Crystal record: FeCo2PtNi4 (Pmmm)

The starting structure is that of Ni3Fe (Pm-3m), with 1/3 of the Ni replaced by Co and 1/2 of the Fe replaced by Pt in one ordered arrangement.

Method
Our DFT code relaxed the cell in r2SCAN, with our DFT code's soft PAW datasets, plane waves to 500 eV, Gaussian smearing of 0.1 eV. A copy was also relaxed with the hybrid HSE06 (our DFT code) and PBEsol (our DFT code).

Computing times, on virtual CPUs of a shared AMD EPYC server
Method | k-points | One run
r2SCAN (our DFT code) | 11×11×6 | 1.7 min on 2 CPUs
PBEsol (our DFT code) | 11×11×6 | 2.1 min on 1 CPU
r2SCAN+rVV10 (our DFT code) | 11×11×6 | 79 s on 2 CPUs
v2-sregTM (VASP) | 11×11×6 | not given
HISS (our DFT code) | 9×9×5 | 45 s on 16 CPUs
HSE06 (our DFT code) | 9×9×5 | 44 s on 16 CPUs
PBEsol+DMFT (w2dynamics) | 10×10×6 | not given
One run is the wall time to compute the 8-atom cell from scratch, at fixed geometry with those k-points, plus any analysis of its bands, orbitals and charges, which differs between methods. DMFT's k-points and times are for primitive cells, which can have fewer atoms, and one run covers its bands and all the iterations of its loop.

r2SCAN tends to overstate a metal's moments. HSE06 tends to make a metal's bands too wide and its moments too large, so a GGA is often nearer to measurement. The density of states is a broadened average over interpolated bands, and can be 20% or more from the value at the Fermi level itself. Bulk FeCo2PtNi4 was computed with parallel spins. At its relaxed geometry under PBEsol, the lower of two antiparallel starts ends about 25 meV per magnetic atom higher, and no other order was tried.

Structure
The crystal is orthorhombic (Pmmm). Its primitive cell in fractional coordinates:
a, b, c = 3.59, 3.65, 6.991 Å; α, β, γ = 90°, 90°, 90°
Fe 0 0 0.5
Co 0.5 0 0.738
Co 0.5 0 0.262
Ni 0 0.5 0.7432
Ni 0.5 0.5 0
Ni 0 0.5 0.2568
Ni 0.5 0.5 0.5
Pt 0 0 0

Properties
Formation energy (eV/atom): r2SCAN gives −0.092, HSE06 gives −0.272, PBEsol gives −0.043
Spin moment per atom (μB): r2SCAN gives 1.27, HSE06 gives 1.41, PBEsol gives 1.12
Volume per atom (Å³): r2SCAN gives 11.45, HSE06 gives 12.15, PBEsol gives 11.15
Bulk modulus (GPa): r2SCAN gives 214, PBEsol gives 231
Density of states at E_F (states/eV per atom): r2SCAN gives 0.71, HSE06 gives 0.25, PBEsol gives 1.09
Shear modulus (GPa): r2SCAN gives 87, PBEsol gives 110

It has no band gap in r2SCAN, and the states at the Fermi level are mainly Ni d and Co d. It has none in HISS or HSE06 either. Dynamical mean-field theory (PBEsol+DMFT in w2dynamics; U = 7.3 eV and J = 0.88 eV on Co d; U = 6.6 eV and J = 0.82 eV on Fe d; U = 8.5 eV and J = 0.93 eV on Ni d) describes the paramagnet at 600 K. Such results depend on U and J. The paramagnet is a metal whose carriers scatter off the localised d electrons of Fe, so no mass enhancement is given. It has unscreened d moments of up to 2.4 μB.

Stability
At 0 K, PBEsol finds no imaginary vibration at the zone centre.